Relaxed structures from a DFT study of In on Y's site in Y3Al5O12 (Ia-3d)

They can include metastable forms and reference structures, such as a clean host or a free molecule. Learned potentials proposed many of the starting structures, and made any amorphous part.

A periodic cell (Al20InO48Y11, charge +2), relaxed in DD-RSH-CAM:
80
Lattice="6.0052 6.0052 -6.0052 6.0052 6.0052 6.0052 6.0052 -6.0052 -6.0052" pbc="T T T"
O 11.723 0.58 -10.221
Al 9.035 -2.966 -9.017
Al 10.554 -0.018 -9.025
O 13.21 2.429 -8.624
O 9.408 1.194 -8.437
Al 11.98 3.006 -7.496
O 8.464 3.321 -7.198
O 7.803 -0.354 -6.602
O 11.441 1.757 -6.385
O 12.556 4.211 -6.353
O 6.669 -4.291 -6.326
Y 14.944 4.516 -6.058
Al 9.002 -1.49 -5.991
Y 9.027 1.463 -6.033
Al 9.12 4.356 -5.959
Al 11.984 5.998 -5.97
O 6.55 1.812 -5.69
O 10.227 -0.364 -5.415
O 13.762 6.386 -5.425
O 7.709 5.003 -5.003
O 8.401 -2.633 -4.795
O 14.469 2.656 -4.8
O 9.761 3.262 -4.768
Al 5.894 3.052 -4.656
Y 6.007 -2.994 -4.494
Y 12.08 2.954 -4.497
O 6.374 -0.569 -4.214
O 12.388 0.585 -4.194
O 11.633 5.413 -4.205
O 7.301 4.016 -4.01
O 8.619 1.273 -3.563
O 15.392 4.804 -3.598
O 9.261 7.169 -3.632
O 13.217 8.413 -3.359
O 4.913 2.503 -3.345
Al 8.996 -2.977 -3.008
Y 4.506 -0.024 -3.026
Al 7.487 0.035 -2.987
Y 10.51 -0.01 -3.014
Al 9.2 2.985 -2.986
Al 10.464 5.99 -3.023
Y 13.512 6.007 -3.005
Al 15.016 8.996 -3.007
In 7.508 6.241 -2.767
O 4.793 -2.395 -2.651
O 10.872 2.379 -2.587
O 13.263 3.585 -2.625
O 8.632 -1.188 -2.421
O 2.695 1.237 -2.423
O 9.297 4.792 -2.424
O 6.314 0.584 -1.767
O 5.75 5.379 -1.841
O 11.611 6.578 -1.812
Al 12.09 2.972 -1.469
Y 11.993 8.984 -1.545
Y 5.98 2.981 -1.432
O 8.346 2.683 -1.292
O 3.627 3.375 -1.187
O 9.577 8.631 -1.248
O 10.15 0.419 -0.626
O 7.809 6.391 -0.575
O 4.097 -0.34 -0.503
O 11.452 4.178 -0.355
Al 11.821 0.018 -0.019
Al 8.93 1.536 -0.032
Y 3.03 1.57 -0.024
Y 9.005 4.514 0.004
Al 6.017 6.002 0.023
Al 12.008 6.002 -0.015
Al 9.039 7.519 0
O 11.256 10.247 0.255
O 5.381 1.819 0.371
O 6.613 4.216 0.368
O 10.221 6.359 0.605
O 9.567 2.651 1.174
Al 6.012 3.019 1.511
O 8.641 4.797 2.429
O 4.786 3.596 2.635
Al 7.527 6.022 3.035
O 6.395 5.447 4.273

A periodic cell (Al20InO48Y11), relaxed in DD-RSH-CAM:
80
Lattice="6.0052 6.0052 -6.0052 6.0052 6.0052 6.0052 6.0052 -6.0052 -6.0052" pbc="T T T"
O 11.723 0.586 -10.196
Al 10.545 -0.001 -9.011
Al 14.997 3 -9.002
O 13.219 2.431 -8.636
O 9.39 1.201 -8.422
Al 12.007 3.005 -7.503
O 8.422 3.353 -7.22
O 7.798 -0.362 -6.605
O 6.601 -4.211 -6.371
O 11.416 1.795 -6.365
O 12.599 4.213 -6.36
Al 9.009 -1.504 -6.012
Y 9.012 1.497 -6.012
Al 9.015 4.495 -6.011
Y 15.018 4.507 -6.005
Al 6.025 5.995 -6.005
O 6.594 1.79 -5.657
O 10.228 -0.365 -5.436
O 7.804 5.629 -5.436
O 13.803 6.366 -5.411
O 8.416 -2.64 -4.801
O 14.427 2.65 -4.797
O 9.605 3.358 -4.801
Y 6.02 -3.003 -4.502
Al 6.002 2.999 -4.514
Y 12.009 3.006 -4.503
O 6.369 -0.593 -4.215
O 12.369 0.596 -4.209
O 11.631 5.416 -4.208
O 8.652 1.203 -3.604
O 15.396 4.802 -3.594
O 9.3 7.191 -3.592
O 4.798 2.406 -3.368
O 7.212 3.576 -3.38
O 13.223 8.41 -3.367
Al 3.01 -3.006 -3.006
Y 4.505 -0.001 -3.005
Al 7.508 0 -3.005
Y 10.51 -0.001 -3.006
Al 3.01 3.004 -3.005
Al 8.992 3.005 -3.014
In 7.509 6.006 -3.003
Al 10.476 6.004 -3.006
Y 13.513 6.004 -3.006
O 4.798 -2.408 -2.644
O 10.794 2.429 -2.641
O 13.223 3.599 -2.644
O 8.652 -1.203 -2.408
O 2.641 1.209 -2.413
O 9.3 4.818 -2.419
O 6.369 0.592 -1.796
O 5.716 5.419 -1.819
O 11.631 6.592 -1.804
Y 6.02 3.001 -1.51
Al 12.012 3.005 -1.503
Y 12.008 9.004 -1.508
O 8.415 2.638 -1.21
O 3.604 3.367 -1.215
O 9.605 8.65 -1.21
O 4.213 -0.363 -0.599
O 10.228 0.364 -0.574
O 7.803 6.379 -0.577
O 11.412 4.214 -0.368
Al 6 -0.001 0
Y 2.991 1.494 -0.004
Al 9.009 1.502 0.001
Y 8.996 4.507 -0.003
Al 6.024 6.014 -0.006
Al 12.005 6.004 -0.006
Al 9.014 7.513 0
O 5.407 1.79 0.362
O 6.601 4.209 0.36
O 11.417 10.214 0.354
O 10.217 6.365 0.593
O 9.609 2.637 1.209
Al 6.007 2.998 1.496
O 8.646 4.795 2.407
O 4.789 3.574 2.635
Al 7.508 6.004 3
O 6.363 5.407 4.203

A periodic cell (Al20InO48Y11, charge -1, atomic moments summing to 0.9 μB), relaxed in DD-RSH-CAM:
80
Lattice="6.0052 6.0052 -6.0052 6.0052 6.0052 6.0052 6.0052 -6.0052 -6.0052" pbc="T T T"
O 11.585 0.633 -10.256
Al 9.012 -2.997 -8.995
Al 10.528 0.004 -9.002
O 13.236 2.544 -8.632
O 9.373 1.212 -8.415
Al 12.013 3.031 -7.493
O 8.424 3.346 -7.216
O 7.816 -0.357 -6.599
O 6.606 -4.201 -6.369
O 11.419 1.809 -6.363
O 12.609 4.224 -6.339
Al 9.021 -1.501 -6.005
Al 6.016 -0.003 -6
Y 9.021 1.5 -5.998
Al 9.019 4.5 -6.024
Y 15.026 4.515 -6
O 6.604 1.789 -5.659
O 7.795 5.639 -5.535
O 10.22 -0.359 -5.394
O 13.82 6.371 -5.399
O 8.422 -2.63 -4.797
O 14.429 2.666 -4.782
O 9.614 3.372 -4.801
Y 6.017 -3.021 -4.487
Al 6.008 2.982 -4.505
Y 12.012 3.005 -4.492
O 6.379 -0.577 -4.203
O 12.359 0.609 -4.189
O 11.661 5.424 -4.205
O 8.674 1.197 -3.602
O 15.378 4.8 -3.582
O 9.449 7.265 -3.628
O 4.791 2.409 -3.362
O 7.232 3.473 -3.367
O 13.217 8.412 -3.357
Al 3.006 -3.001 -3.002
Y 4.511 0.004 -2.996
Al 7.523 0.004 -2.996
Y 10.516 0.004 -2.997
Al 9.016 3.003 -2.995
In 7.514 6.007 -3
Al 10.504 6.009 -2.997
Y 13.521 6.009 -2.996
O 4.79 -2.401 -2.631
O 10.813 2.402 -2.634
O 13.217 3.606 -2.635
O 8.673 -1.189 -2.391
O 2.643 1.211 -2.415
O 9.448 4.754 -2.366
O 6.379 0.585 -1.789
O 11.661 6.594 -1.788
O 5.58 5.379 -1.743
Y 6.019 3.028 -1.507
Al 12.012 3.012 -1.492
Y 12.012 9.013 -1.5
O 8.422 2.637 -1.196
O 3.587 3.351 -1.202
O 9.613 8.647 -1.191
O 4.232 -0.362 -0.591
O 10.22 0.367 -0.599
O 7.796 6.377 -0.456
O 11.442 4.214 -0.339
Al 0.007 0.005 0.002
Al 6.016 0.01 0.008
Y 3.004 1.494 0.027
Al 9.02 1.508 0.012
Y 9.009 4.518 -0.015
Al 6.013 6.008 0.01
Al 9.019 7.517 0.031
O 5.436 1.799 0.35
O 6.606 4.208 0.376
O 11.418 10.208 0.37
O 10.238 6.374 0.604
O 9.591 2.661 1.214
Al 6.007 3 1.505
O 8.649 4.802 2.428
O 4.807 3.611 2.647
Al 3.009 3.01 3.008
Al 7.505 6.009 3.009
O 6.354 5.403 4.202

A periodic cell (Al20InO48Y11, charge -2), relaxed in DD-RSH-CAM:
80
Lattice="6.0052 6.0052 -6.0052 6.0052 6.0052 6.0052 6.0052 -6.0052 -6.0052" pbc="T T T"
O 11.442 0.671 -10.328
Al 9.003 -2.998 -8.991
Al 10.516 0.004 -9.002
O 13.243 2.647 -8.638
O 9.356 1.22 -8.421
Al 12.014 3.049 -7.493
O 8.422 3.337 -7.222
O 7.827 -0.36 -6.601
O 6.599 -4.197 -6.378
O 11.417 1.818 -6.368
O 12.612 4.229 -6.329
Al 9.034 -1.501 -6.011
Al 6.025 -0.007 -5.999
Y 9.021 1.497 -5.998
Al 9.02 4.499 -6.042
Y 15.026 4.518 -6
O 6.607 1.784 -5.669
O 7.79 5.645 -5.639
O 10.209 -0.356 -5.359
O 13.832 6.374 -5.397
O 8.429 -2.621 -4.801
O 14.427 2.675 -4.776
O 9.616 3.376 -4.81
Y 6.016 -3.045 -4.483
Al 6.009 2.964 -4.506
Y 12.012 3.005 -4.487
O 6.384 -0.562 -4.202
O 12.348 0.619 -4.18
O 11.678 5.43 -4.213
O 9.589 7.334 -3.664
O 8.686 1.188 -3.611
O 15.361 4.793 -3.577
O 4.778 2.407 -3.365
O 7.238 3.366 -3.36
O 13.206 8.409 -3.361
Y 4.51 0.004 -2.997
Al 7.532 0.004 -2.996
Y 10.517 0.004 -2.996
Al 9.029 2.996 -2.987
In 7.513 6.008 -2.998
Al 10.518 6.009 -2.996
Y 13.52 6.009 -2.996
O 4.778 -2.4 -2.628
O 10.824 2.368 -2.637
O 13.207 3.61 -2.632
O 8.686 -1.181 -2.382
O 2.639 1.21 -2.429
O 9.588 4.684 -2.329
O 6.383 0.57 -1.791
O 11.678 6.588 -1.78
O 5.437 5.341 -1.67
Al 11.999 3.019 -1.492
Y 6.016 3.052 -1.512
Y 12.012 9.014 -1.504
O 8.428 2.629 -1.192
O 3.565 3.326 -1.198
O 9.615 8.642 -1.183
O 4.246 -0.366 -0.593
O 10.209 0.363 -0.634
O 7.789 6.373 -0.353
O 11.462 4.211 -0.313
Al 6.025 0.015 0.007
Al 12.004 0.013 -0.004
Y 3.005 1.487 0.05
Al 9.033 1.508 0.018
Y 9.011 4.525 -0.037
Al 5.999 6 0.016
Al 9.019 7.518 0.049
O 5.457 1.802 0.325
O 6.599 4.204 0.384
O 11.417 10.2 0.376
O 10.25 6.378 0.606
O 9.57 2.687 1.21
Al 5.994 2.994 1.504
O 8.644 4.803 2.442
O 4.819 3.644 2.649
Al 3.023 3.016 2.999
Al 9.003 3.005 2.998
Al 7.496 6.009 3.009
O 6.342 5.393 4.193

A periodic cell (Al20InO48Y11, charge +1, atomic moments summing to 0.9 μB), relaxed in DD-RSH-CAM:
80
Lattice="6.0052 6.0052 -6.0052 6.0052 6.0052 6.0052 6.0052 -6.0052 -6.0052" pbc="T T T"
O 11.73 0.63 -10.181
Al 9 -3 -9
Al 10.554 -0.015 -9.025
Al 9.016 2.994 -9.007
O 13.227 2.462 -8.621
O 9.403 1.189 -8.416
Al 11.992 3.025 -7.496
O 8.426 3.351 -7.208
O 7.794 -0.365 -6.608
O 6.621 -4.204 -6.361
O 11.433 1.775 -6.389
O 12.601 4.219 -6.359
Al 9.007 -1.501 -6.013
Y 9.024 1.495 -6.037
Al 9.019 4.494 -5.991
Y 15.006 4.525 -6.002
Al 6.036 6.004 -5.979
Al 12.001 6.004 -5.995
O 6.551 1.761 -5.7
O 10.232 -0.36 -5.452
O 7.796 5.608 -5.4
O 13.8 6.38 -5.414
O 8.416 -2.627 -4.794
O 14.43 2.654 -4.796
O 9.648 3.344 -4.802
Al 5.858 2.902 -4.596
Y 6.005 -2.976 -4.512
Y 12.034 2.997 -4.513
O 6.354 -0.585 -4.212
O 12.37 0.589 -4.206
O 11.626 5.409 -4.215
O 8.62 1.243 -3.594
O 15.397 4.797 -3.599
O 9.323 7.236 -3.581
O 7.26 3.286 -3.486
O 13.222 8.41 -3.358
O 4.779 2.395 -3.347
Al 9.02 -2.955 -3.006
Y 4.488 -0.023 -2.985
Al 7.491 0.01 -3.003
Y 10.517 0.007 -2.982
Al 9.117 2.998 -2.992
Al 10.46 5.992 -3.027
Y 13.509 6.002 -3.003
In 7.511 6.284 -2.866
O 4.794 -2.399 -2.642
O 10.829 2.422 -2.633
O 13.231 3.603 -2.644
O 9.214 4.825 -2.484
O 8.656 -1.176 -2.416
O 2.633 1.208 -2.404
O 5.776 5.348 -1.884
O 6.359 0.607 -1.788
O 11.61 6.563 -1.819
Y 5.976 2.96 -1.455
Al 12.04 3.008 -1.494
Y 12.022 9.022 -1.525
O 8.437 2.655 -1.22
O 3.61 3.364 -1.209
O 9.609 8.671 -1.21
O 4.208 -0.358 -0.591
O 10.236 0.371 -0.563
O 7.795 6.406 -0.595
O 11.396 4.21 -0.378
Y 2.968 1.488 0.004
Al 9.014 1.512 0.003
Y 8.979 4.51 0.016
Al 6.022 6.006 0.012
Al 11.989 5.99 -0.03
Al 9.019 7.528 -0.002
O 5.403 1.8 0.376
O 6.605 4.211 0.359
O 11.404 10.217 0.376
O 10.202 6.369 0.592
O 9.603 2.649 1.214
Al 6.013 3.006 1.507
O 8.634 4.79 2.41
O 4.804 3.615 2.637
Al 7.506 6.003 3.012
O 6.359 5.41 4.217
